Computed properties of Pt2Se3 (R-3m)

The starting structure is a calculated one, made by putting other elements into a structure from the Materials Project or the Crystallography Open Database and relaxing it with the learned potential PET-OMat.

r2SCAN+D3(BJ): meta-GGA DFT (VASP), gave the structure
rev-vdW-DF2: plane-wave DFT (VASP), relaxed for itself
BEEF-vdW: plane-wave DFT (VASP), relaxed for itself

Computing times, on virtual CPUs of a shared Intel Xeon server
Method | k-points | One run
r2SCAN+D3(BJ) (VASP) | 9×9×9 | 3.3 min on 4 CPUs
rev-vdW-DF2 (VASP) | 9×9×9 | 2.6 min on 4 CPUs
BEEF-vdW (VASP) | 9×9×9 | 3.6 min on 4 CPUs
One run is the wall time to compute the 10-atom cell from scratch, at fixed geometry with those k-points, plus any analysis of its bands, orbitals and charges, which differs between methods.

BEEF-vdW is a GGA with nonlocal correlation for dispersion forces, fitted with surface chemistry in mind. The density of states is a broadened average over interpolated bands, and can be 20% or more from the value at the Fermi level itself.

data_Pt2Se3
_symmetry_space_group_name_H-M 'R-3m'
_symmetry_Int_Tables_number 166
_cell_length_a 3.739
_cell_length_b 3.739
_cell_length_c 49.889
_cell_angle_alpha 90
_cell_angle_beta 90
_cell_angle_gamma 120
loop_
_atom_site_label
_atom_site_fract_x
_atom_site_fract_y
_atom_site_fract_z
Se1 0 0 0.2558
Se2 0 0 0.3591
Se3 0 0 0.4613
Pt1 0 0 0.0515
Pt2 0 0 0.1506

Formation energy (eV/atom): r2SCAN+D3(BJ) gives −0.407, rev-vdW-DF2 gives −0.345, BEEF-vdW gives −0.309
Volume per atom (Å³): r2SCAN+D3(BJ) gives 20.13, rev-vdW-DF2 gives 20.21, BEEF-vdW gives 21.87
Density of states at E_F (states/eV per atom): r2SCAN+D3(BJ) gives 0.24, rev-vdW-DF2 gives 0.28, BEEF-vdW gives 0.26

It has no band gap in r2SCAN+D3(BJ), and the states at the Fermi level are mainly Se p and Pt d.